Relaxed structures: VGe2

Biaxial strain was applied to VGe2 in the (11-20) plane. Positive strain is tensile. The atoms and the rest of the lattice relaxed, so that the only stress is the imposed one.

VGe2 (P6222), relaxed in GAM (VASP):
{"group": "P6_222", "cell": {"a": 4.694, "c": 6.591}, "sites": [["Ge", "6i", 0.1659, 0.3317, 0], ["V", "3c", 0, 0.5, "2/3"]]}

VGe2 (P6222), +1.2% biaxial strain in the (11-20) plane, relaxed in r2SCAN (VASP):
{"group": "C222", "cell": {"a": 4.751, "b": 8.373, "c": 6.642}, "sites": [["Ge", "4g", 0, 0.1648, 0], ["Ge", "8l", 0.2491, 0.0835, 0.6664], ["V", "2b", 0, 0.5, 0], ["V", "4k", 0.25, 0.25, 0.3339]]}

VGe2 (P6222), +1.2% biaxial strain in the (11-20) plane, relaxed in PBEsol (GPAW):
{"group": "C222", "cell": {"a": 4.732, "b": 8.341, "c": 6.635}, "sites": [["Ge", "4g", 0, 0.1653, 0], ["Ge", "8l", 0.2496, 0.0837, 0.6663], ["V", "2b", 0, 0.5, 0], ["V", "4k", 0.25, 0.25, 0.3339]]}

VGe2 (P6222), +2.4% biaxial strain in the (11-20) plane, relaxed in r2SCAN (VASP):
{"group": "C222", "cell": {"a": 4.726, "b": 8.472, "c": 6.721}, "sites": [["Ge", "4g", 0, 0.1638, 0], ["Ge", "8l", 0.2494, 0.0842, 0.6662], ["V", "2b", 0, 0.5, 0], ["V", "4k", 0.25, 0.25, 0.3344]]}

VGe2 (P6222), +2.4% biaxial strain in the (11-20) plane, relaxed in PBEsol (GPAW):
{"group": "C222", "cell": {"a": 4.706, "b": 8.44, "c": 6.714}, "sites": [["Ge", "4g", 0, 0.1644, 0], ["Ge", "8l", 0.2499, 0.0843, 0.666], ["V", "2b", 0, 0.5, 0], ["V", "4k", 0.25, 0.25, 0.3344]]}

VGe2 (P6222), +2.4% biaxial strain in the (11-20) plane, relaxed in GAM (VASP):
{"group": "C222", "cell": {"a": 4.671, "b": 8.326, "c": 6.748}, "sites": [["Ge", "4g", 0, 0.165, 0], ["Ge", "8l", 0.249, 0.0836, 0.6661], ["V", "2b", 0, 0.5, 0], ["V", "4k", 0.25, 0.25, 0.334]]}

VGe2 (P6222), +3.6% biaxial strain in the (11-20) plane, relaxed in r2SCAN (VASP):
{"group": "C222", "cell": {"a": 4.702, "b": 8.571, "c": 6.8}, "sites": [["Ge", "4g", 0, 0.1627, 0], ["Ge", "8l", 0.2498, 0.0849, 0.6659], ["V", "2b", 0, 0.5, 0], ["V", "4k", 0.25, 0.25, 0.3348]]}

VGe2 (P6222), +3.6% biaxial strain in the (11-20) plane, relaxed in PBEsol (GPAW):
{"group": "C222", "cell": {"a": 4.682, "b": 8.539, "c": 6.793}, "sites": [["Ge", "4g", 0, 0.1634, 0], ["Ge", "8l", 0.2497, 0.4149, 0.6658], ["V", "2b", 0, 0.5, 0], ["V", "4k", 0.25, 0.25, 0.335]]}

VGe2 (P6222), +3.6% biaxial strain in the (11-20) plane, relaxed in GAM (VASP):
{"group": "C222", "cell": {"a": 4.66, "b": 8.424, "c": 6.827}, "sites": [["Ge", "4g", 0, 0.1645, 0], ["Ge", "8l", 0.2492, 0.084, 0.6658], ["V", "2b", 0, 0.5, 0], ["V", "4k", 0.25, 0.25, 0.3344]]}

VGe2 (P6222), +3.6% biaxial strain in the (11-20) plane, other dimensions held, relaxed in r2SCAN (VASP):
{"group": "C222", "cell": {"a": 4.777, "b": 8.571, "c": 6.8}, "sites": [["Ge", "4g", 0, 0.1636, 0], ["Ge", "8l", 0.2497, 0.0844, 0.6661], ["V", "2b", 0, 0.5, 0], ["V", "4k", 0.25, 0.25, 0.3344]]}

VGe2 (P6222), +3.6% biaxial strain in the (11-20) plane, other dimensions held, relaxed in PBEsol (GPAW):
{"group": "C222", "cell": {"a": 4.759, "b": 8.539, "c": 6.793}, "sites": [["Ge", "4g", 0, 0.1642, 0], ["Ge", "8l", 0.2498, 0.4155, 0.666], ["V", "2b", 0, 0.5, 0], ["V", "4k", 0.25, 0.25, 0.3345]]}

VGe2 (P6222), +3.6% biaxial strain in the (11-20) plane, other dimensions held, relaxed in GAM (VASP):
{"group": "C222", "cell": {"a": 4.694, "b": 8.424, "c": 6.827}, "sites": [["Ge", "4g", 0, 0.1648, 0], ["Ge", "8l", 0.2492, 0.0839, 0.6659], ["V", "2b", 0, 0.5, 0], ["V", "4k", 0.25, 0.25, 0.3342]]}
